Crystal record: MgTiO3 (C2/m)

This crystal was built from MgSiO3 (C2/m; itself made from Ga2O3 by substitution) by replacing Si by Ti.

We optimised the atoms and lattice with plane-wave PBE in VASP, keeping the symmetry. We then ran rSCAN (VASP) on the result. For comparison we relaxed it with the machine-learned potential MACE-MPA-0.

Computing times, on virtual CPUs of a shared server
Method | k-points | One run
PBE (VASP) | 10×5×10 | 4.4 min on 2 CPUs
rSCAN (VASP) | 10×5×10 | 5.6 min on 4 CPUs
MACE-MPA-0 | n/a | under 1 s on 1 CPU
One run is the wall time to compute the 10-atom cell from scratch, at fixed geometry with those k-points, plus any analysis of its bands, orbitals and charges, which differs between methods.

The crystal is monoclinic (C2/m). Its primitive cell in extended XYZ format, in Å:
10
Lattice="0 2.9675 0 -1.4447 0 6.4631 5.6387 -1.4837 -0.1964" pbc="T T T"
O -0.94 1.484 5.094
O 5.134 0 1.172
O 3.213 1.484 2.975
O 0.981 0 3.291
O 2.071 0 0.914
O 2.123 1.484 5.353
Mg 3.819 1.484 0.958
Mg 0.375 0 5.309
Ti 3.066 0 4.231
Ti 1.128 1.484 2.036

Mg has 6 O at 1.99 to 2.29 Å; Ti has 6 O at 1.76 to 2.29 Å.

Property | Method and value
Band gap (eV) | PBE gives 2.77, rSCAN gives 3.13
Formation energy (eV/atom) | PBE gives −2.929, MACE-MPA-0 gives −3.056
Volume per atom (Å³) | PBE gives 10.73, MACE-MPA-0 gives 10.85
Bulk modulus (GPa) | MACE-MPA-0 gives 149

In PBE the gap is nearly direct; the valence edge is mainly O p; the conduction edge is mainly Ti d. The force field rigid-ion Morse has no result, as it relaxes the crystal to another structure.

A sample of this composition has been made, with a cell that fits R-3 (Sánchez-Zambrano et al., 2022).

At 0 K, PBE finds no imaginary vibration at the zone centre.